Relaxed structures: CuGaSe2

Films of CuGaSe2 with (110) faces were cut to different thicknesses. Each has the bulk's composition, and bare surfaces. The in-plane lattice was held at the bulk's, and all atoms relaxed.

CuGaSe2 (I-42d), relaxed in PBE (VASP):
{"group": "I-42d", "cell": {"a": 5.678, "c": 11.268}, "sites": [["Cu", "4a", 0, 0, 0], ["Ga", "4b", 0, 0, 0.5], ["Se", "8d", 0.2441, 0.75, 0.125]]}

The (110) surface of CuGaSe2 (I-42d), 8.1 Å film, relaxed in PBE (VASP):
16
Lattice="6.9181 -0.0067 0 -2.2521 6.5413 0 0 0 19.0871" pbc="T T F"
Se 2.367 5.677 6.183
Se 0.021 2.426 6.496
Ga 6.546 0.089 7.116
Cu 2.09 3.523 7.052
Cu 1.517 6.408 8.322
Se 3.538 2.347 8.532
Ga -1.068 3.234 8.529
Se -0.932 5.707 8.608
Se 2.527 5.704 10.479
Se 0.079 2.351 10.555
Ga 2.391 3.231 10.558
Cu -1.942 6.411 10.765
Ga 3.087 0.093 11.971
Cu 5.549 3.52 12.036
Se 3.48 2.423 12.591
Se -1.092 5.68 12.904
